Relaxed structures: YNi2B2C

Biaxial strain was applied to YNi2B2C in the (100) plane. Positive strain is tensile. The atoms and the rest of the lattice relaxed, so that the only stress is the imposed one.

YNi2B2C (I4/mmm), -2.4% biaxial strain in the (100) plane, relaxed in r2SCAN:
{"group": "Immm", "cell": {"a": 3.434, "b": 3.599, "c": 10.161}, "sites": [["B", "4i", 0, 0, 0.3543], ["C", "2c", 0, 0, 0.5], ["Ni", "4j", 0, 0.5, 0.2521], ["Y", "2a", 0, 0, 0]]}

YNi2B2C (I4/mmm), -2.4% biaxial strain in the (100) plane, relaxed in PBEsol:
{"group": "Immm", "cell": {"a": 3.419, "b": 3.586, "c": 10.071}, "sites": [["B", "4i", 0, 0, 0.353], ["C", "2c", 0, 0, 0.5], ["Ni", "4j", 0, 0.5, 0.2526], ["Y", "2a", 0, 0, 0]]}

YNi2B2C (I4/mmm), -1.2% biaxial strain in the (100) plane, relaxed in r2SCAN:
{"group": "Immm", "cell": {"a": 3.476, "b": 3.561, "c": 10.286}, "sites": [["B", "4i", 0, 0, 0.3554], ["C", "2c", 0, 0, 0.5], ["Ni", "4j", 0, 0.5, 0.251], ["Y", "2a", 0, 0, 0]]}

YNi2B2C (I4/mmm), -1.2% biaxial strain in the (100) plane, relaxed in PBEsol:
{"group": "Immm", "cell": {"a": 3.461, "b": 3.546, "c": 10.194}, "sites": [["B", "4i", 0, 0, 0.3542], ["C", "2c", 0, 0, 0.5], ["Ni", "4j", 0, 0.5, 0.2513], ["Y", "2a", 0, 0, 0]]}

YNi2B2C (I4/mmm), +1.2% biaxial strain in the (100) plane, relaxed in r2SCAN:
{"group": "Immm", "cell": {"a": 3.476, "b": 3.561, "c": 10.536}, "sites": [["B", "4i", 0, 0, 0.358], ["C", "2c", 0, 0, 0.5], ["Ni", "4j", 0, 0.5, 0.2508], ["Y", "2a", 0, 0, 0]]}

YNi2B2C (I4/mmm), +1.2% biaxial strain in the (100) plane, relaxed in PBEsol:
{"group": "Immm", "cell": {"a": 3.459, "b": 3.545, "c": 10.442}, "sites": [["B", "4i", 0, 0, 0.3567], ["C", "2c", 0, 0, 0.5], ["Ni", "4j", 0, 0.5, 0.2511], ["Y", "2a", 0, 0, 0]]}

YNi2B2C (I4/mmm), +2.4% biaxial strain in the (100) plane, relaxed in r2SCAN:
{"group": "Immm", "cell": {"a": 3.435, "b": 3.603, "c": 10.661}, "sites": [["B", "4i", 0, 0, 0.3593], ["C", "2c", 0, 0, 0.5], ["Ni", "4j", 0, 0.5, 0.2514], ["Y", "2a", 0, 0, 0]]}

YNi2B2C (I4/mmm), +2.4% biaxial strain in the (100) plane, relaxed in PBEsol:
{"group": "Immm", "cell": {"a": 3.417, "b": 3.587, "c": 10.566}, "sites": [["B", "4i", 0, 0, 0.3579], ["C", "2c", 0, 0, 0.5], ["Ni", "4j", 0, 0.5, 0.252], ["Y", "2a", 0, 0, 0]]}

YNi2B2C (I4/mmm), +2.4% biaxial strain in the (100) plane, other dimensions held, relaxed in r2SCAN:
{"group": "Immm", "cell": {"a": 3.518, "b": 3.603, "c": 10.661}, "sites": [["B", "4i", 0, 0, 0.3588], ["C", "2c", 0, 0, 0.5], ["Ni", "4j", 0, 0.5, 0.2506], ["Y", "2a", 0, 0, 0]]}

YNi2B2C (I4/mmm), +2.4% biaxial strain in the (100) plane, other dimensions held, relaxed in PBEsol:
{"group": "Immm", "cell": {"a": 3.503, "b": 3.587, "c": 10.566}, "sites": [["B", "4i", 0, 0, 0.3574], ["C", "2c", 0, 0, 0.5], ["Ni", "4j", 0, 0.5, 0.2509], ["Y", "2a", 0, 0, 0]]}
